Relaxed structures: In5N2PAs2

In In5N2PAs2, every In atom was replaced by Al or Ga. Each began in the structure of In5N2PAs2, and the atoms and the lattice relaxed within its symmetry.

In5N2PAs2 (R3m), relaxed in r2SCAN-L (VASP):
{"group": "R3m", "cell": {"a": 3.972, "c": 49.559}, "sites": [["As", "3a", 0, 0, 0.2088], ["As", "3a", 0, 0, 0.7998], ["In", "3a", 0, 0, 0.0387], ["In", "3a", 0, 0, 0.2627], ["In", "3a", 0, 0, 0.4432], ["In", "3a", 0, 0, 0.6504], ["In", "3a", 0, 0, 0.8526], ["N", "3a", 0, 0, 0.6067], ["N", "3a", 0, 0, 0.9948], ["P", "3a", 0, 0, 0.3924]]}

In5N2PAs2 (R3m), relaxed in HSE03 (our DFT code):
{"group": "R3m", "cell": {"a": 3.959, "c": 49.37}, "sites": [["As", "3a", 0, 0, 0.2087], ["As", "3a", 0, 0, 0.7997], ["In", "3a", 0, 0, 0.0387], ["In", "3a", 0, 0, 0.2625], ["In", "3a", 0, 0, 0.4433], ["In", "3a", 0, 0, 0.6504], ["In", "3a", 0, 0, 0.8526], ["N", "3a", 0, 0, 0.6068], ["N", "3a", 0, 0, 0.9949], ["P", "3a", 0, 0, 0.3924]]}

In5N2PAs2 (R3m), relaxed in LDA (CP2K):
{"group": "R3m", "cell": {"a": 3.913, "c": 49.038}, "sites": [["As", "3a", 0, 0, 0.2089], ["As", "3a", 0, 0, 0.7998], ["In", "3a", 0, 0, 0.0386], ["In", "3a", 0, 0, 0.2627], ["In", "3a", 0, 0, 0.4431], ["In", "3a", 0, 0, 0.6506], ["In", "3a", 0, 0, 0.8525], ["N", "3a", 0, 0, 0.6066], ["N", "3a", 0, 0, 0.9947], ["P", "3a", 0, 0, 0.3924]]}

Al5N2PAs2 (R3m), relaxed in HSE06 (our DFT code):
{"group": "R3m", "cell": {"a": 3.61, "c": 45.03}, "sites": [["Al", "3a", 0, 0, 0.1466], ["Al", "3a", 0, 0, 0.3501], ["Al", "3a", 0, 0, 0.5569], ["Al", "3a", 0, 0, 0.7364], ["Al", "3a", 0, 0, 0.9635], ["As", "3a", 0, 0, 0.2003], ["As", "3a", 0, 0, 0.7901], ["N", "3a", 0, 0, 0.0054], ["N", "3a", 0, 0, 0.3917], ["P", "3a", 0, 0, 0.609]]}

Al5N2PAs2 (R3m), relaxed in HSE03 (our DFT code):
{"group": "R3m", "cell": {"a": 3.612, "c": 45.062}, "sites": [["Al", "3a", 0, 0, 0.0365], ["Al", "3a", 0, 0, 0.2637], ["Al", "3a", 0, 0, 0.443], ["Al", "3a", 0, 0, 0.6499], ["Al", "3a", 0, 0, 0.8534], ["As", "3a", 0, 0, 0.2099], ["As", "3a", 0, 0, 0.7997], ["N", "3a", 0, 0, 0.6084], ["N", "3a", 0, 0, 0.9946], ["P", "3a", 0, 0, 0.391]]}

Ga5N2PAs2 (R3m), relaxed in r2SCAN-L (VASP):
{"group": "R3m", "cell": {"a": 3.666, "c": 45.236}, "sites": [["As", "3a", 0, 0, 0.2085], ["As", "3a", 0, 0, 0.7993], ["Ga", "3a", 0, 0, 0.0384], ["Ga", "3a", 0, 0, 0.2628], ["Ga", "3a", 0, 0, 0.4431], ["Ga", "3a", 0, 0, 0.6504], ["Ga", "3a", 0, 0, 0.8529], ["N", "3a", 0, 0, 0.6075], ["N", "3a", 0, 0, 0.9953], ["P", "3a", 0, 0, 0.3918]]}

Ga5N2PAs2 (R3m), relaxed in HSE06 (our DFT code):
{"group": "R3m", "cell": {"a": 3.662, "c": 45.184}, "sites": [["As", "3a", 0, 0, 0.2007], ["As", "3a", 0, 0, 0.7916], ["Ga", "3a", 0, 0, 0.1471], ["Ga", "3a", 0, 0, 0.3498], ["Ga", "3a", 0, 0, 0.5566], ["Ga", "3a", 0, 0, 0.7375], ["Ga", "3a", 0, 0, 0.9615], ["N", "3a", 0, 0, 0.0047], ["N", "3a", 0, 0, 0.3926], ["P", "3a", 0, 0, 0.6081]]}

Ga5N2PAs2 (R3m), relaxed in HSE03 (our DFT code):
{"group": "R3m", "cell": {"a": 3.665, "c": 45.256}, "sites": [["As", "3a", 0, 0, 0.2085], ["As", "3a", 0, 0, 0.7993], ["Ga", "3a", 0, 0, 0.0384], ["Ga", "3a", 0, 0, 0.2626], ["Ga", "3a", 0, 0, 0.4433], ["Ga", "3a", 0, 0, 0.6502], ["Ga", "3a", 0, 0, 0.8528], ["N", "3a", 0, 0, 0.6075], ["N", "3a", 0, 0, 0.9954], ["P", "3a", 0, 0, 0.3919]]}

Ga5N2PAs2 (R3m), relaxed in LDA (CP2K):
{"group": "R3m", "cell": {"a": 3.625, "c": 44.924}, "sites": [["As", "3a", 0, 0, 0.2007], ["As", "3a", 0, 0, 0.7915], ["Ga", "3a", 0, 0, 0.1473], ["Ga", "3a", 0, 0, 0.3496], ["Ga", "3a", 0, 0, 0.5569], ["Ga", "3a", 0, 0, 0.7371], ["Ga", "3a", 0, 0, 0.9615], ["N", "3a", 0, 0, 0.0047], ["N", "3a", 0, 0, 0.3927], ["P", "3a", 0, 0, 0.6081]]}
